Computed properties of C32H34N2O2Se2 (P-1)

C32H34N2O2Se2 was built from C32H34N2O2S2 (P-1) by replacing S by Se.

The geometry is from r2SCAN+D3(BJ) (our DFT code, 500 eV cutoff) under symmetry constraints. Single-point runs followed with the hybrid HSE06+D3(BJ) (VASP).

Computing times, on virtual CPUs of a shared AMD EPYC server
Method | k-points | One run
r2SCAN+D3(BJ) (our DFT code) | 5×3×2 | 2.7 min on 2 CPUs
r2SCAN+D3(BJ) (VASP) | 5×3×2 | not given
MS0 (VASP) | 5×3×2 | not given
r2SCAN+rVV10 (our DFT code) | 5×3×2 | 72 s on 2 CPUs
r2SCANh (our DFT code) | 3×2×1 | 2.1 min on 2 CPUs
HSE06+D3(BJ) (VASP) | 3×2×1 | not given
One run is the wall time to compute the 72-atom cell from scratch, at fixed geometry with those k-points, plus any analysis of its bands, orbitals and charges, which differs between methods. Semilocal runs correct the energies, forces and stresses of HSE06+D3(BJ) (VASP) for a coarse k-mesh, and a single run's time leaves them out.

The formation energy's elemental references include diamond-cubic C. The HSE06+D3(BJ) k-mesh is coarse, which can put its gap about 0.05 eV off.

The crystal is triclinic (P-1). Its primitive cell in extended XYZ format, in Å:
72
Lattice="5.0229 0.0135 -0.0488 0.5921 8.1825 -0.2023 0.4875 2.4363 15.7693" pbc="T T T"
H 4.076 6.638 13.542
H 2.027 3.994 1.976
H 2.783 7.212 11.537
H 3.32 3.42 3.981
H 3.277 9.264 10.248
H 2.825 1.368 5.27
H 4.436 2.634 11.202
H 1.666 7.999 4.316
H 1.288 5.399 12.993
H 4.814 5.233 2.525
H 5.003 4.388 12.39
H 1.1 6.244 3.128
H 1.556 3.558 10.568
H 4.547 7.074 4.95
H 2.753 4.686 11.184
H 3.349 5.947 4.334
H 5.049 5.385 9.941
H 1.054 5.247 5.577
H 0.913 6.517 10.946
H 5.19 4.116 4.572
H 1.852 5.292 8.314
H 4.251 5.34 7.204
H 2.878 6.26 9.351
H 3.225 4.372 6.167
H 5.271 7.215 8.076
H 0.831 3.418 7.442
H 1.229 8.138 9.225
H 4.874 2.495 6.293
H 2.187 7.113 6.494
H 3.915 3.52 9.024
H 3.13 8.11 7.595
H 2.973 2.522 7.923
H 1.685 8.77 6.831
H 4.418 1.862 8.687
C 5.303 8.41 13.42
C 0.799 2.222 2.099
C 4.305 7.544 12.995
C 1.798 3.089 2.523
C 3.578 7.869 11.86
C 2.524 2.763 3.658
C 3.85 9.038 11.139
C 2.252 1.595 4.379
C 4.832 9.913 11.561
C 1.27 0.719 3.957
C 5.568 9.626 12.725
C 0.534 1.006 2.793
C 0.976 2.176 13.615
C 5.127 8.456 1.904
C 2.151 9.794 14.536
C 3.952 0.838 0.982
C 2.571 2.48 15.21
C 3.531 8.153 0.308
C 2.563 3.642 14.264
C 3.539 6.991 1.254
C 1.066 4.462 12.478
C 5.036 6.171 3.04
C 1.676 4.516 11.084
C 4.427 6.116 4.434
C 1.042 5.652 10.287
C 5.06 4.98 5.231
C 1.833 6.09 9.063
C 4.269 4.542 6.455
C 1.282 7.369 8.446
C 4.821 3.264 7.072
C 2.113 7.871 7.276
C 3.99 2.761 8.242
N 1.574 3.403 13.33
N 4.529 7.229 2.188
O 3.275 4.637 14.281
O 2.827 5.995 1.237
Se 1.396 8.137 14.97
Se 4.706 2.495 0.548

At 0 K, rVV10 in our DFT code finds no imaginary vibration at the zone centre.

Property | r2SCAN+D3(BJ) | HSE06+D3(BJ)
Band gap (eV) | 0.66 | 1.13
Formation energy (eV/atom) | −0.135 | n/a
Volume per atom (Å³) | 9.04 | n/a

In r2SCAN+D3(BJ) the gap is indirect; the valence edge is mainly C p; the conduction edge is mainly C p. The machine-learned potential MACE-MPA-0+D3(BJ) has no result, as it relaxes the crystal to another structure.